Relaxed structures: ZrTiN2

One point defect at a time was put into ZrTiN2: Ti vacancy; Zr-on-Ti antisite; B interstitial. The perfect cell has 28 atoms. Its lattice was held, and the atoms relaxed.

A neutral Ti vacancy in ZrTiN2 (R-3m), 28-atom cell, relaxed in PBEsol (Quantum ESPRESSO):
{"group": "R-3", "cell": {"a": 8.216, "c": 15.161}, "sites": [["N", "6c", 0, 0, 0.2555], ["N", "18f", 0.0487, 0.2381, 0.4121], ["N", "18f", 0.0534, 0.2531, 0.9201], ["Ti", "18f", 0.0508, 0.245, 0.6689], ["Zr", "3b", 0, 0, 0.5], ["Zr", "18f", 0.0519, 0.2326, 0.1606]]}

A neutral Zr-on-Ti antisite in ZrTiN2 (R-3m), 28-atom cell, relaxed in PBEsol (Quantum ESPRESSO):
{"group": "R-3", "cell": {"a": 8.216, "c": 15.161}, "sites": [["N", "6c", 0, 0, 0.256], ["N", "18f", 0.0463, 0.2375, 0.4109], ["N", "18f", 0.05, 0.2454, 0.9208], ["Ti", "18f", 0.0449, 0.2343, 0.6667], ["Zr", "3a", 0, 0, 0], ["Zr", "3b", 0, 0, 0.5], ["Zr", "18f", 0.049, 0.239, 0.1676]]}

A neutral B interstitial in ZrTiN2 (R-3m), 28-atom cell, relaxed in PBEsol (Quantum ESPRESSO):
29
Lattice="-1.5527 4.4822 -5.0538 -4.658 0.8964 5.0538 3.1053 3.5857 5.0538" pbc="T T T"
N -1.521 4.441 -1.077
Ti -1.508 2.172 -0.156
Ti -3.24 5.547 -0.041
Ti 0.152 5.539 -0.04
B -1.548 4.104 0.367
N -2.863 3.619 1.006
N -0.25 3.583 1.017
N -1.546 0.753 1.159
N -4.685 6.298 1.152
N -1.53 6.281 1.166
N 1.622 6.266 1.158
Zr 1.537 4.415 2.411
Zr -3.098 1.795 2.463
Zr 0.007 1.768 2.478
Zr -4.624 4.46 2.474
Zr -3.089 7.171 2.488
Zr 0.037 7.159 2.5
Zr -1.566 4.531 2.655
N -4.629 2.584 3.776
N -1.568 2.69 3.827
N 1.572 2.694 3.822
N 0.014 5.313 3.841
N -1.518 8.069 3.824
N -3.133 5.406 3.886
Ti -0.034 3.507 5.025
Ti -3.09 3.599 5.011
Ti -1.542 6.269 5.024
Ti -3.041 8.886 5.023
N -1.531 4.463 6.173
